Relaxed structures: TiW7

In TiW7, every Ti atom was replaced by Al, Nb or Ta. Each began in the structure of TiW7, and the atoms and the lattice relaxed within its symmetry.

AlW7 (Cmmm), relaxed in PBEsol:
{"group": "Cmmm", "cell": {"a": 3.157, "b": 4.455, "c": 17.704}, "sites": [["Al", "2d", 0, 0, 0.5], ["W", "2a", 0, 0, 0], ["W", "4k", 0, 0, 0.2521], ["W", "4l", 0, 0.5, 0.1263], ["W", "4l", 0, 0.5, 0.3774]]}

NbW7 (Cmmm), relaxed in r2SCAN:
{"group": "Cmmm", "cell": {"a": 3.179, "b": 4.496, "c": 18.036}, "sites": [["Nb", "2d", 0, 0, 0.5], ["W", "2a", 0, 0, 0], ["W", "4k", 0, 0, 0.2477], ["W", "4l", 0, 0.5, 0.124], ["W", "4l", 0, 0.5, 0.3709]]}

NbW7 (Cmmm), relaxed in PBEsol:
{"group": "Cmmm", "cell": {"a": 3.163, "b": 4.474, "c": 17.947}, "sites": [["Nb", "2d", 0, 0, 0.5], ["W", "2a", 0, 0, 0], ["W", "4k", 0, 0, 0.248], ["W", "4l", 0, 0.5, 0.1241], ["W", "4l", 0, 0.5, 0.3714]]}

TaW7 (Cmmm), relaxed in PBEsol:
{"group": "Cmmm", "cell": {"a": 3.166, "b": 4.484, "c": 17.907}, "sites": [["Ta", "2d", 0, 0, 0.5], ["W", "2a", 0, 0, 0], ["W", "4k", 0, 0, 0.2482], ["W", "4l", 0, 0.5, 0.1243], ["W", "4l", 0, 0.5, 0.3717]]}
